Relaxed structures: Ba2Sn3S8

In Ba2Sn3S8, one S atom in 16 (site 2 of 3) was replaced by As, Se or Br. All runs used one cell of 26 atoms, in which the atoms and the lattice relaxed.

Ba2Sn3S8 (C2/m), relaxed in r2SCAN:
{"group": "C2/m", "cell": {"a": 15.022, "b": 7.683, "c": 6.609, "beta": 108.51}, "sites": [["Ba", "4i", 0.2314, 0.5, 0.1689], ["S", "4i", 0.0995, 0, 0.4008], ["S", "4i", 0.1126, 0.5, 0.4773], ["S", "8j", 0.0977, 0.2293, 0.8908], ["Sn", "2a", 0, 0, 0], ["Sn", "4h", 0, 0.2598, 0.5]]}

As substituting for S (site 2 of 3) in Ba2Sn3S8 (C2/m), 1 in 16, spin-polarized, relaxed in r2SCAN:
26
Lattice="0 -7.7292 0 -7.5895 3.8646 0.0155 4.299 0 -12.4808" pbc="T T T"
S 2.591 -5.959 -11.835
S 2.591 -1.77 -11.835
Ba -0.12 0 -11.424
S -2.645 -3.865 -9.951
S -2.524 0 -9.447
Sn -4.302 -1.865 -9.34
Sn -4.302 1.865 -9.34
As 1.408 -3.865 -9.181
S 1.56 0 -8.763
Ba -1.169 -3.865 -7.144
S -3.746 -2.091 -6.844
S -3.746 2.091 -6.844
Sn 2.123 0 -6.266
S 0.427 -5.961 -5.583
S 0.427 -1.768 -5.583
Ba -2.288 0 -5.176
S -4.824 -3.865 -3.735
S -4.77 0 -3.258
Sn 1.08 -5.717 -3.135
Sn 1.08 -2.012 -3.135
S -0.668 -3.865 -3.009
S -0.627 0 -2.53
Ba -3.136 -3.865 -1.1
S -5.874 -2.105 -0.666
S -5.874 2.105 -0.666
Sn -0.008 0 -0.035

As substituting for S (site 2 of 3) in Ba2Sn3S8 (C2/m), 1 in 16, spin-polarized, relaxed in PBEsol:
26
Lattice="0 -7.6474 0 -7.4612 3.8237 0.0093 4.2162 0 -12.4666" pbc="T T T"
S 2.511 -5.882 -11.81
S 2.511 -1.765 -11.81
Ba -0.127 0 -11.4
S -2.587 -3.824 -9.94
As 1.335 -3.824 -9.353
S -2.446 0 -9.393
Sn -4.234 -1.85 -9.317
Sn -4.234 1.85 -9.317
S 1.499 0 -8.748
Ba -1.121 -3.824 -7.191
S -3.66 -2.063 -6.837
S -3.66 2.063 -6.837
Sn 2.076 0 -6.253
S 0.392 -5.88 -5.573
S 0.392 -1.767 -5.573
Ba -2.248 0 -5.167
S -4.725 -3.824 -3.726
S -4.659 0 -3.227
Sn 1.056 -5.664 -3.126
Sn 1.056 -1.984 -3.126
S -0.695 -3.824 -3.021
S -0.644 0 -2.531
Ba -3.095 -3.824 -1.084
S -5.758 -2.067 -0.665
S -5.758 2.067 -0.665
Sn -0.009 0 -0.033

Se substituting for S (site 2 of 3) in Ba2Sn3S8 (C2/m), 1 in 16, relaxed in r2SCAN:
26
Lattice="0 -7.7431 0 -7.5447 3.8715 0.0201 4.2817 0 -12.4803" pbc="T T T"
S 2.605 -5.996 -11.826
S 2.605 -1.747 -11.826
Ba -0.128 0 -11.412
S -2.615 -3.872 -9.934
S -2.602 0 -9.475
Sn -4.321 -1.882 -9.352
Sn -4.321 1.882 -9.352
Se 1.331 -3.872 -9.327
S 1.518 0 -8.751
Ba -1.065 -3.872 -7.179
S -3.722 -2.091 -6.884
S -3.722 2.091 -6.884
Sn 2.135 0 -6.237
S 0.43 -5.984 -5.561
S 0.43 -1.76 -5.561
Ba -2.279 0 -5.173
S -4.757 -3.872 -3.715
S -4.728 0 -3.244
Sn -6.463 -1.856 -3.1
Sn -6.463 1.856 -3.1
S -0.661 -3.872 -2.982
S -0.611 0 -2.511
Ba -3.105 -3.872 -1.018
S -5.81 -2.108 -0.655
S -5.81 2.108 -0.655
Sn -7.516 -3.872 0.01

Se substituting for S (site 2 of 3) in Ba2Sn3S8 (C2/m), 1 in 16, relaxed in PBEsol:
26
Lattice="0 -7.6781 0 -7.4261 3.839 0.0236 4.2204 0 -12.4566" pbc="T T T"
S 2.549 -5.936 -11.8
S 2.549 -1.742 -11.8
Ba -0.12 0 -11.385
S -2.544 -3.839 -9.905
Se 1.276 -3.839 -9.359
S -2.525 0 -9.423
Sn -4.249 -1.872 -9.33
Sn -4.249 1.872 -9.33
S 1.477 0 -8.739
Ba -1.044 -3.839 -7.172
S -3.643 -2.062 -6.867
S -3.643 2.062 -6.867
Sn 2.102 0 -6.224
S 0.402 -5.923 -5.549
S 0.402 -1.755 -5.549
Ba -2.241 0 -5.158
S -4.66 -3.839 -3.698
S -4.62 0 -3.206
Sn -6.359 -1.848 -3.09
Sn -6.359 1.848 -3.09
S -0.679 -3.839 -3.004
S -0.621 0 -2.511
Ba -3.054 -3.839 -1.015
S -5.695 -2.08 -0.65
S -5.695 2.08 -0.65
Sn -7.395 -3.839 0.015

Br substituting for S (site 2 of 3) in Ba2Sn3S8 (C2/m), 1 in 16, relaxed in r2SCAN:
26
Lattice="0 -7.8819 0 -7.5332 3.9409 0.021 4.277 0 -12.4289" pbc="T T T"
S 2.583 -6.119 -11.778
S 2.583 -1.763 -11.778
Ba -0.145 0 -11.397
S -2.479 -3.941 -9.923
S -2.631 0 -9.432
Sn -4.17 -2.045 -9.327
Sn -4.17 2.045 -9.327
Br 1.239 -3.941 -9.238
S 1.543 0 -8.728
Ba -1.1 -3.941 -7.03
S -3.73 -2.145 -6.816
S -3.73 2.145 -6.816
Sn 2.11 0 -6.201
S 0.409 -6.122 -5.566
S 0.409 -1.76 -5.566
Ba -2.291 0 -5.162
S -4.761 -3.941 -3.705
S -4.73 0 -3.219
Sn -6.459 -1.875 -3.093
Sn -6.459 1.875 -3.093
S -0.671 -3.941 -3.008
S -0.642 0 -2.504
Ba -3.097 -3.941 -1.038
S -5.811 -2.172 -0.628
S -5.811 2.172 -0.628
Sn 0.009 0 -0.069

Br substituting for S (site 2 of 3) in Ba2Sn3S8 (C2/m), 1 in 16, relaxed in PBEsol:
26
Lattice="0 -7.8121 0 -7.4164 3.9061 0.0231 4.2141 0 -12.3974" pbc="T T T"
S 2.525 -6.054 -11.748
S 2.525 -1.758 -11.748
Ba -0.137 0 -11.37
S -2.405 -3.906 -9.895
S -2.55 0 -9.382
Sn -4.102 -2.027 -9.301
Sn -4.102 2.027 -9.301
Br 1.216 -3.906 -9.226
S 1.504 0 -8.718
Ba -1.084 -3.906 -7.028
S -3.657 -2.115 -6.795
S -3.657 2.115 -6.795
Sn 2.072 0 -6.188
S 0.376 -6.058 -5.55
S 0.376 -1.754 -5.55
Ba -2.258 0 -5.142
S -4.671 -3.906 -3.688
S -4.627 0 -3.179
Sn -6.36 -1.868 -3.081
Sn -6.36 1.868 -3.081
S -0.692 -3.906 -3.028
S -0.652 0 -2.501
Ba -3.047 -3.906 -1.041
S -5.698 -2.144 -0.622
S -5.698 2.144 -0.622
Sn 0.01 0 -0.064
